Hexagonal Mo3AlC2 from first principles

This crystal was modelled from Ta3AlC2 (P63/mmc) by replacing Ta by Mo.

We optimised the atoms and lattice with plane-wave PBEsol in GPAW, keeping the symmetry. For comparison we relaxed it with the machine-learned potential PET-OMAD-S.

Computing times, on virtual CPUs of a shared server
Method | k-points | One run
PBEsol (GPAW) | 11×11×2 | 3.5 min on 2 CPUs
SCAN (VASP) | 11×11×2 | not given
PET-OMAD-S | n/a | under 1 s on 1 CPU
One run is the wall time to compute the 12-atom cell from scratch, at fixed geometry with those k-points, plus any analysis of its bands, orbitals and charges, which differs between methods.

The density of states is a broadened average over interpolated bands, and can be 20% or more from the value at the Fermi level itself. The formation energy's elemental references include diamond-cubic C.

data_Mo3AlC2
_symmetry_space_group_name_H-M 'P63/mmc'
_symmetry_Int_Tables_number 194
_cell_length_a 3.031
_cell_length_b 3.031
_cell_length_c 18.43
_cell_angle_alpha 90
_cell_angle_beta 90
_cell_angle_gamma 120
loop_
_atom_site_label
_atom_site_fract_x
_atom_site_fract_y
_atom_site_fract_z
C1 0.6667 0.3333 0.0703
Al1 0 0 0.25
Mo1 0.3333 0.6667 0.1311
Mo2 0 0 0

Formation energy (eV/atom): PBEsol gives −0.106, PET-OMAD-S gives −0.127
Volume per atom (Å³): PBEsol gives 12.22, PET-OMAD-S gives 12.11
Bulk modulus (GPa): PET-OMAD-S gives 212
Density of states within 0.4 eV of E_F (states/eV per atom): PBEsol gives 0.71

It has no band gap in PBEsol, and the states at the Fermi level are mainly Mo d.

At 0 K, PET-OMAD-S finds it unstable, with imaginary vibration in a supercell of 48 atoms (down to 44i cm⁻¹).